Trigonal TaNb2WP4 from first principles

This crystal was derived from TaNb2WC4 (R3m; itself made from TaC by substitution) by replacing C by P.

Method
PBE: plane-wave DFT (VASP), gave the structure
PET-OMAD-S: machine-learned potential, relaxed for itself

Computing times, on virtual CPUs of a shared server
Method | k-points | One run
PBE (VASP) | 12×12×12 | 3.3 min on 6 CPUs
PET-OMAD-S | n/a | under 1 s on 1 CPU
One run is the wall time to compute the 8-atom cell from scratch, at fixed geometry with those k-points, plus any analysis of its bands, orbitals and charges, which differs between methods.

A machine-learned potential finds that this structure, once disturbed, distorts and gains at least 222 meV per atom. The density of states is a broadened average over interpolated bands, and can be 20% or more from the value at the Fermi level itself. The formation energy's elemental references include orthorhombic P.

Structure
data_TaNb2WP4
_symmetry_space_group_name_H-M 'R3m'
_symmetry_Int_Tables_number 160
_cell_length_a 3.617
_cell_length_b 3.617
_cell_length_c 34.874
_cell_angle_alpha 90
_cell_angle_beta 90
_cell_angle_gamma 120
loop_
_atom_site_label
_atom_site_fract_x
_atom_site_fract_y
_atom_site_fract_z
P1 0 0 0.122
P2 0 0 0.8727
P3 0 0 0.6248
P4 0 0 0.3764
Nb1 0 0 0.9951
Nb2 0 0 0.2557
Ta1 0 0 0.4943
W1 0 0 0.759

Properties
Formation energy (eV/atom): PBE gives −0.339, PET-OMAD-S gives −0.449
Volume per atom (Å³): PBE gives 16.46, PET-OMAD-S gives 15.88
Bulk modulus (GPa): PET-OMAD-S gives 177
Density of states at E_F (states/eV per atom): PBE gives 0.86

It has no band gap in PBE, and the states at the Fermi level are mainly W d and Nb d.

Stability
At 0 K, PET-OMAD-S finds it unstable, with imaginary vibration in a supercell of 32 atoms (down to 125i cm⁻¹).